Relaxed structures: BaGaGeH

One point defect at a time was put into strained BaGaGeH: H vacancy; Ba vacancy. The perfect cell has 32 atoms. Its lattice was held, and the atoms relaxed.

BaGaGeH (Cm), under +4.5% of biaxial strain in the (11-20) plane, relaxed in PBE (GPAW):
{"group": "Cm", "cell": {"a": 7.917, "b": 4.313, "c": 5.465, "beta": 90.0}, "sites": [["Ba", "2a", 0.3283, 0, 0.9973], ["Ga", "2a", 0.002, 0, 0.5514], ["Ge", "2a", 0.1694, 0.5, 0.4472], ["H", "2a", 0.0002, 0, 0.884]]}

A neutral H vacancy in BaGaGeH (Cm), under +4.5% of biaxial strain in the (11-20) plane, 32-atom cell, relaxed in PBE (GPAW):
31
Lattice="-5.465 7.9169 0 -5.465 -7.9169 0 5.465 0 8.6253" pbc="T T T"
Ba -5.48 -2.631 0
H -10.268 -0.007 0
Ga -8.45 -0.014 0
Ga -3.063 -0.012 0
Ge -7.913 2.616 0
Ge -2.478 2.591 0
Ba -5.454 5.335 0
Ge -2.503 -1.337 2.14
Ba 0.024 1.349 2.142
H -4.815 3.976 2.142
H -4.824 -3.979 2.158
Ga -2.999 -3.973 2.157
Ge -7.897 -1.336 2.155
Ba -5.473 1.376 2.187
Ga -2.997 3.946 2.152
Ge -2.448 -5.299 4.32
Ba -5.441 -2.604 4.298
Ba 0.024 -2.604 4.327
H -4.823 -0.004 4.326
Ga -3.001 -0.014 4.312
H 0.642 -0.004 4.3
Ga 2.464 -0.014 4.313
Ge -2.448 2.618 4.305
Ba -0.008 1.376 6.439
Ga -2.997 -3.97 6.473
H 0.641 -3.979 6.467
Ge -2.432 -1.336 6.47
Ge 2.962 -1.337 6.485
Ba -5.441 1.349 6.483
Ga -2.999 3.944 6.468
H 0.65 3.976 6.484

A neutral Ba vacancy in BaGaGeH (Cm), under +4.5% of biaxial strain in the (11-20) plane, 32-atom cell, relaxed in PBE (GPAW):
31
Lattice="-5.465 7.9169 0 -5.465 -7.9169 0 5.465 0 8.6253" pbc="T T T"
Ba -5.446 -2.65 0.025
Ga -3.034 0.004 0.018
Ge -2.402 2.596 0.029
Ba -5.465 5.375 0.013
H -10.26 0.018 0.074
Ga -8.53 0.052 0.095
Ga -3.099 -4.088 2.156
H -4.827 -4.04 2.156
Ge -7.809 -1.386 2.156
Ge -2.514 -1.414 2.156
Ba -5.476 1.36 2.156
Ga -3.039 3.941 2.156
H -4.85 3.984 2.156
H 0.67 0.018 4.239
Ga 2.4 0.052 4.217
Ba -5.446 -2.65 4.287
Ba 0 -2.542 4.299
H -4.843 -0.005 4.337
Ga -3.034 0.004 4.295
Ge -2.402 2.596 4.284
Ge -2.351 -5.289 4.352
Ge 3.023 -1.33 6.434
Ba 0.025 1.354 6.379
Ga -3.025 3.97 6.443
H 0.624 -3.953 6.462
Ga -3.025 -3.946 6.495
Ge -2.442 -1.33 6.504
H 0.624 3.964 6.476
Ba -5.44 1.354 6.559
H 0.622 -0.005 8.601
Ge -2.351 2.628 8.586
